Ag2CoAl (Fm-3m)

Ag2CoAl was built from Cu2NiSn (Fm-3m; itself made from Cu3Sn by substitution) by replacing Cu by Ag, then replacing Ni by Co, then replacing Sn by Al.

Method
The geometry is from PBE (GPAW, 650 eV cutoff) under symmetry constraints. Values from the machine-learned potential MACE-MPA-0 and LDA (VASP) follow a separate relaxation.

Computing times, on virtual CPUs of a shared server
Method | k-points | One run
PBE (GPAW) | 10×10×10 | 57 s on 8 CPUs
LDA (VASP) | 10×10×10 | not given
MACE-MPA-0 | n/a | under 1 s on 1 CPU
One run is the wall time to compute the 4-atom cell from scratch, at fixed geometry with those k-points, plus any analysis of its bands, orbitals and charges, which differs between methods.

A machine-learned potential finds that this structure, once disturbed, distorts and gains at least 56 meV per atom. The density of states is a broadened average over interpolated bands, and can be 20% or more from the value at the Fermi level itself. In a related crystal, the density of states at E_F and mean Fermi velocity still moved on a denser k-mesh. The Fermi velocity is from interpolated bands, which at times puts it 10 to 20% too low. The spins were started parallel, and another order may lie lower.

Structure
The crystal is cubic (Fm-3m). Its primitive cell in extended XYZ format, in Å:
4
Lattice="0 3.1214 3.1214 3.1214 0 3.1214 3.1214 3.1214 0" pbc="T T T"
Co 3.121 3.121 3.121
Ag 4.682 4.682 4.682
Ag 1.561 1.561 1.561
Al 0 0 0

Properties
Property | Method and value
Formation energy (eV/atom) | PBE gives 0.174, MACE-MPA-0 gives 0.184
Spin moment per atom (μB) | PBE gives 0.35, LDA gives 0.13
Volume per atom (Å³) | PBE gives 15.21, MACE-MPA-0 gives 15.21
Density of states at E_F (states/eV per atom) | PBE gives 1.12, LDA gives 0.83
Mean Fermi velocity (10⁵ m/s) | PBE gives 2.8, LDA gives 3.8

It has no band gap in PBE, and the states at the Fermi level are mainly Co d. Local-orbital BLYP in the program SIESTA has no result, as it failed a test of convergence.

Stability
At 0 K, MACE-MPA-0 finds almost no stiffness against one strain. In PBE it is unstable against its elements.